Relaxed structures: BaTiO3

In BaTiO3, one Ba atom in 8 was replaced by Y or Lu. All runs used one cell of 40 atoms, in which the atoms and the lattice relaxed.

BaTiO3 (Amm2), relaxed in SG4 (VASP):
{"group": "Amm2", "cell": {"a": 3.953, "b": 5.655, "c": 5.674}, "sites": [["Ba", "2a", 0, 0, 0.9922], ["O", "2a", 0, 0, 0.507], ["O", "4e", 0.5, 0.2458, 0.2591], ["Ti", "2b", 0.5, 0, 0.4797]]}

BaTiO3 (Amm2), relaxed in rev-vdW-DF2 (CP2K):
{"group": "Amm2", "cell": {"a": 3.988, "b": 5.758, "c": 5.792}, "sites": [["Ba", "2a", 0, 0, 0.9914], ["O", "2a", 0, 0, 0.5086], ["O", "4e", 0.5, 0.2429, 0.2617], ["Ti", "2b", 0.5, 0, 0.4739]]}

Y substituting for Ba in BaTiO3 (Amm2), 1 in 8, relaxed in r2SCAN (our DFT code):
{"group": "Fmm2", "cell": {"a": 11.259, "b": 15.917, "c": 11.318}, "sites": [["Ba", "4a", 0, 0, 0.502], ["Ba", "8b", 0.25, 0.25, 0.2511], ["Ba", "8c", 0, 0.2494, 0.5025], ["Ba", "8d", 0.2479, 0, 0.7529], ["O", "4a", 0, 0, 0.2384], ["O", "4a", 0, 0, 0.7517], ["O", "8b", 0.25, 0.25, 0.0012], ["O", "8c", 0, 0.2481, 0.2473], ["O", "8d", 0.239, 0, 0.9969], ["O", "16e", 0.1186, 0.1178, 0.1168], ["O", "16e", 0.1221, 0.1251, 0.8734], ["O", "16e", 0.125, 0.1236, 0.3713], ["O", "16e", 0.1288, 0.1233, 0.6222], ["Ti", "8c", 0, 0.1223, 0.7584], ["Ti", "8c", 0, 0.1274, 0.2561], ["Ti", "16e", 0.2485, 0.1241, 0.0038], ["Y", "4a", 0, 0, 0.037]]}

Y substituting for Ba in BaTiO3 (Amm2), 1 in 8, relaxed in PBEsol (our DFT code):
{"group": "Fmm2", "cell": {"a": 11.174, "b": 15.83, "c": 11.225}, "sites": [["Ba", "4a", 0, 0, 0.5017], ["Ba", "8b", 0.25, 0.25, 0.2506], ["Ba", "8c", 0, 0.2497, 0.502], ["Ba", "8d", 0.2475, 0, 0.7526], ["O", "4a", 0, 0, 0.2398], ["O", "4a", 0, 0, 0.7521], ["O", "8b", 0.25, 0.25, 0.0018], ["O", "8c", 0, 0.2481, 0.2471], ["O", "8d", 0.2389, 0, 0.9968], ["O", "16e", 0.1183, 0.1176, 0.1177], ["O", "16e", 0.1227, 0.1257, 0.8738], ["O", "16e", 0.1256, 0.1236, 0.3722], ["O", "16e", 0.1278, 0.1233, 0.6231], ["Ti", "8c", 0, 0.1226, 0.7563], ["Ti", "8c", 0, 0.1272, 0.2549], ["Ti", "16e", 0.2488, 0.1242, 0.0023], ["Y", "4a", 0, 0, 0.037]]}

Y substituting for Ba in BaTiO3 (Amm2), 1 in 8, relaxed in SG4 (VASP):
{"group": "Fmm2", "cell": {"a": 11.181, "b": 15.833, "c": 11.232}, "sites": [["Ba", "4a", 0, 0, 0.5015], ["Ba", "8b", 0.25, 0.25, 0.2502], ["Ba", "8c", 0, 0.2495, 0.5015], ["Ba", "8d", 0.2474, 0, 0.7523], ["O", "4a", 0, 0, 0.2393], ["O", "4a", 0, 0, 0.7524], ["O", "8b", 0.25, 0.25, 0.0017], ["O", "8c", 0, 0.2482, 0.2473], ["O", "8d", 0.2388, 0, 0.9974], ["O", "16e", 0.1184, 0.1179, 0.1184], ["O", "16e", 0.1226, 0.1254, 0.8747], ["O", "16e", 0.1256, 0.1235, 0.3727], ["O", "16e", 0.1275, 0.1233, 0.6239], ["Ti", "8c", 0, 0.1227, 0.7548], ["Ti", "8c", 0, 0.1271, 0.2537], ["Ti", "16e", 0.2484, 0.1243, 0.0013], ["Y", "4a", 0, 0, 0.036]]}

Y substituting for Ba in BaTiO3 (Amm2), 1 in 8, relaxed in HSE06 (our DFT code):
{"group": "Fmm2", "cell": {"a": 11.213, "b": 15.848, "c": 11.28}, "sites": [["Ba", "4a", 0, 0, 0.5024], ["Ba", "8b", 0.25, 0.25, 0.2509], ["Ba", "8c", 0, 0.2495, 0.5025], ["Ba", "8d", 0.2478, 0, 0.7531], ["O", "4a", 0, 0, 0.2384], ["O", "4a", 0, 0, 0.7515], ["O", "8b", 0.25, 0.25, 0.0009], ["O", "8c", 0, 0.2478, 0.2472], ["O", "8d", 0.2394, 0, 0.9967], ["O", "16e", 0.1188, 0.1178, 0.1168], ["O", "16e", 0.1219, 0.1251, 0.8732], ["O", "16e", 0.1248, 0.1236, 0.3714], ["O", "16e", 0.129, 0.1233, 0.6222], ["Ti", "8c", 0, 0.1222, 0.7584], ["Ti", "8c", 0, 0.1275, 0.2561], ["Ti", "16e", 0.2486, 0.1241, 0.0036], ["Y", "4a", 0, 0, 0.038]]}

Y substituting for Ba in BaTiO3 (Amm2), 1 in 8, relaxed in rev-vdW-DF2 (CP2K):
{"group": "Fmm2", "cell": {"a": 11.334, "b": 16.015, "c": 11.392}, "sites": [["Ba", "4a", 0, 0, 0.5016], ["Ba", "8b", 0.25, 0.25, 0.2509], ["Ba", "8c", 0, 0.2492, 0.5024], ["Ba", "8d", 0.2482, 0, 0.7527], ["O", "4a", 0, 0, 0.2374], ["O", "4a", 0, 0, 0.7519], ["O", "8b", 0.25, 0.25, 0.0007], ["O", "8c", 0, 0.2482, 0.2475], ["O", "8d", 0.2387, 0, 0.9968], ["O", "16e", 0.1184, 0.118, 0.1166], ["O", "16e", 0.1219, 0.1249, 0.8736], ["O", "16e", 0.1249, 0.1235, 0.3712], ["O", "16e", 0.129, 0.1233, 0.6222], ["Ti", "8c", 0, 0.1221, 0.7591], ["Ti", "8c", 0, 0.1275, 0.2562], ["Ti", "16e", 0.2485, 0.1241, 0.0042], ["Y", "4a", 0, 0, 0.0364]]}

Lu substituting for Ba in BaTiO3 (Amm2), 1 in 8, relaxed in r2SCAN (our DFT code) (doubtful: the result may have an error that comes from the set-up or the analysis):
{"group": "Fmm2", "cell": {"a": 11.267, "b": 15.902, "c": 11.355}, "sites": [["Ba", "4a", 0, 0, 0.5026], ["Ba", "8b", 0.25, 0.25, 0.2512], ["Ba", "8c", 0, 0.25, 0.5031], ["Ba", "8d", 0.2468, 0, 0.7536], ["Lu", "4a", 0, 0, 0.0486], ["O", "4a", 0, 0, 0.241], ["O", "4a", 0, 0, 0.7508], ["O", "8b", 0.25, 0.25, 0.0025], ["O", "8c", 0, 0.2476, 0.2458], ["O", "8d", 0.2413, 0, 0.9952], ["O", "16e", 0.1174, 0.1152, 0.1152], ["O", "16e", 0.1228, 0.1264, 0.8715], ["O", "16e", 0.1249, 0.1243, 0.3703], ["O", "16e", 0.1293, 0.1231, 0.621], ["Ti", "8c", 0, 0.1221, 0.7596], ["Ti", "8c", 0, 0.1279, 0.2583], ["Ti", "16e", 0.2483, 0.1237, 0.0045]]}

Lu substituting for Ba in BaTiO3 (Amm2), 1 in 8, relaxed in PBEsol (our DFT code) (doubtful: the result may have an error that comes from the set-up or the analysis):
{"group": "Fmm2", "cell": {"a": 11.178, "b": 15.815, "c": 11.256}, "sites": [["Ba", "4a", 0, 0, 0.502], ["Ba", "8b", 0.25, 0.25, 0.2506], ["Ba", "8c", 0, 0.2498, 0.0024], ["Ba", "8d", 0.2466, 0, 0.7531], ["Lu", "4a", 0, 0, 0.0479], ["O", "4a", 0, 0, 0.2426], ["O", "4a", 0, 0, 0.7506], ["O", "8b", 0.25, 0.25, 0.0029], ["O", "8c", 0, 0.2478, 0.2455], ["O", "8d", 0.2408, 0, 0.9951], ["O", "16e", 0.1174, 0.1152, 0.1168], ["O", "16e", 0.1234, 0.1268, 0.8723], ["O", "16e", 0.1255, 0.1244, 0.3717], ["O", "16e", 0.1282, 0.1232, 0.6223], ["Ti", "8c", 0, 0.1224, 0.7567], ["Ti", "8c", 0, 0.1277, 0.2566], ["Ti", "16e", 0.2484, 0.1239, 0.0025]]}

Lu substituting for Ba in BaTiO3 (Amm2), 1 in 8, relaxed in SG4 (VASP) (doubtful: the result may have an error that comes from the set-up or the analysis):
{"group": "Fmm2", "cell": {"a": 11.178, "b": 15.824, "c": 11.25}, "sites": [["Ba", "4a", 0, 0, 0.5016], ["Ba", "8b", 0.25, 0.25, 0.2503], ["Ba", "8c", 0, 0.25, 0.002], ["Ba", "8d", 0.2468, 0, 0.7526], ["Lu", "4a", 0, 0, 0.0456], ["O", "4a", 0, 0, 0.2422], ["O", "4a", 0, 0, 0.7512], ["O", "8b", 0.25, 0.25, 0.0027], ["O", "8c", 0, 0.2479, 0.2459], ["O", "8d", 0.2402, 0, 0.9955], ["O", "16e", 0.1177, 0.1157, 0.1174], ["O", "16e", 0.1232, 0.1266, 0.8732], ["O", "16e", 0.1255, 0.1242, 0.3722], ["O", "16e", 0.128, 0.1232, 0.623], ["Ti", "8c", 0, 0.1224, 0.7556], ["Ti", "8c", 0, 0.1276, 0.2558], ["Ti", "16e", 0.2481, 0.124, 0.0016]]}

Lu substituting for Ba in BaTiO3 (Amm2), 1 in 8, relaxed in HSE06 (our DFT code) (doubtful: the result may have an error that comes from the set-up or the analysis):
{"group": "Fmm2", "cell": {"a": 11.225, "b": 15.841, "c": 11.321}, "sites": [["Ba", "4a", 0, 0, 0.5027], ["Ba", "8b", 0.25, 0.25, 0.2514], ["Ba", "8c", 0, 0.2497, 0.0033], ["Ba", "8d", 0.247, 0, 0.7537], ["Lu", "4a", 0, 0, 0.048], ["O", "4a", 0, 0, 0.2411], ["O", "4a", 0, 0, 0.7501], ["O", "8b", 0.25, 0.25, 0.0022], ["O", "8c", 0, 0.2474, 0.2459], ["O", "8d", 0.2419, 0, 0.9951], ["O", "16e", 0.118, 0.1154, 0.1153], ["O", "16e", 0.1225, 0.1261, 0.8713], ["O", "16e", 0.1246, 0.1243, 0.3703], ["O", "16e", 0.1295, 0.1233, 0.6209], ["Ti", "8c", 0, 0.1219, 0.7596], ["Ti", "8c", 0, 0.1281, 0.2586], ["Ti", "16e", 0.2485, 0.1238, 0.0047]]}
